Computed properties of Ag3BiS3 (R3c)

This crystal was built from Ag3AsS3 (R3c) by replacing As by Bi.

r2SCAN: meta-GGA DFT (VASP), gave the structure
HSE06@PBE: hybrid DFT (GPAW), at the r2SCAN geometry
PBE: plane-wave DFT (VASP), relaxed for itself

Computing times, on virtual CPUs of a shared server
Method | k-points | One run
r2SCAN (VASP) | 4×4×4 | not given
r2SCAN (GPAW) | 4×4×4 | 3.8 min on 8 CPUs
PBE (VASP) | 4×4×4 | not given
MS2 (VASP) | 4×4×4 | not given
HSE06@PBE (GPAW) | 2×2×2 | 1.9 min on 4 CPUs
One run is the wall time to compute the 14-atom cell from scratch, at fixed geometry with those k-points, plus any analysis of its bands, orbitals and charges, which differs between methods.

Spin-orbit coupling is left out of the properties listed below, though the crystal holds Bi. The formation energy's elemental references include the S8 molecule.

The crystal is trigonal (R3c). Its primitive cell in POSCAR format:
Ag3BiS3
1.0
5.6191 -3.2442 2.9159
0 6.4884 2.9159
-5.6191 -3.2442 2.9159
S Bi Ag
6 2 6
Direct
0.5989 0.2672 0.6136
0.2672 0.6136 0.5989
0.7672 0.0989 0.1136
0.6136 0.5989 0.2672
0.1136 0.7672 0.0989
0.0989 0.1136 0.7672
0.3362 0.3362 0.3362
0.8362 0.8362 0.8362
0.3922 0.6194 0.9542
0.8922 0.4542 0.1194
0.6194 0.9542 0.3922
0.4542 0.1194 0.8922
0.9542 0.3922 0.6194
0.1194 0.8922 0.4542

At 0 K, the machine-learned potential PET-OMat-S finds no imaginary vibration at the zone centre.

Property | Method and value
Band gap (eV) | r2SCAN gives 1.10, HSE06@PBE gives 1.61, PBE gives 0.91
Formation energy (eV/atom) | r2SCAN gives −0.225, PBE gives −0.147
Volume per atom (Å³) | r2SCAN gives 22.78, PBE gives 23.74
Harmonic-mean electron mass (m_e) | r2SCAN gives 0.438, PBE gives 0.446

In r2SCAN the gap is indirect; the valence edge is mainly S p and Ag d.